TaNbMoAg (P4mm)

TaNbMoAg was built from TaNbMoRu (P4mm; itself made from TaRu by substitution) by replacing Ru by Ag.

Method
Structure relaxed by PBEsol in our DFT code. Relaxed separately: the machine-learned potential MACE-MPA-0.

Computing times, on virtual CPUs of a shared Intel Xeon (Granite Rapids) server
Method | k-points | One run
PBEsol (our DFT code) | 11×11×6 | 33 s on 1 CPU
r2SCAN (our DFT code) | 11×11×6 | 59 s on 1 CPU
MACE-MPA-0 | n/a | under 1 s on 1 CPU
One run is the wall time to compute the 4-atom cell from scratch, at fixed geometry with those k-points, plus any analysis of its bands, orbitals and charges, which differs between methods.

The plasma energy is the unscreened one, from the bands' slopes on the Fermi surface, which was sampled on a fine grid of its own, and not on the k-mesh. It is not the plasmon's energy, which is shifted by transitions between bands. Among metals that have been measured, Drude fits to optical data mostly come within 10% of such values for simple and noble metals. They are up to about 40% lower for transition metals and their compounds, and lower still for strongly correlated ones. The mean over directions is a root mean square. Spin-orbit coupling can matter with Ta: in tests on metals with 5d elements, it lowered the plasma energy by 5% typically and 17% at most. The product ρλ of resistivity and mean free path follows from the Fermi surface alone, which was sampled on a fine grid of its own, and not on the k-mesh. It assumes one mean free path λ for all electrons, and gives neither ρ nor λ by itself. The smaller it is, the less resistivity a thin film's or wire's surfaces add. As a guide to real films it is rough: among metals that have been measured, fits to resistivity against thickness match it for some, and are larger for most, at times tenfold. The mean over directions is a harmonic one. Spin-orbit coupling can matter with Ta: in tests on W and Pt, it raised ρλ by 10 to 25%.

Structure
The crystal is tetragonal (P4mm). Its primitive cell in extended XYZ format, in Å:
4
Lattice="3.2535 0 0 0 3.2535 0 0 0 6.3746" pbc="T T T"
Nb 1.627 1.627 1.469
Mo 0 0 6.368
Ag 0 0 3.199
Ta 1.627 1.627 4.9

Properties
Property | Method and value
Formation energy (eV/atom) | PBEsol gives 0.122, MACE-MPA-0 gives 0.125
Volume per atom (Å³) | PBEsol gives 16.87, MACE-MPA-0 gives 17.50
Drude plasma energy (mean over directions), in eV | PBEsol gives 5.03
Resistivity times mean free path, ρλ (mean over directions), in 10⁻¹⁶ Ω m² | PBEsol gives 8.82

It has no band gap in PBEsol.

Stability
At 0 K, PBEsol in the program VASP finds no imaginary vibration at the zone centre. In PBEsol it is unstable against its elements.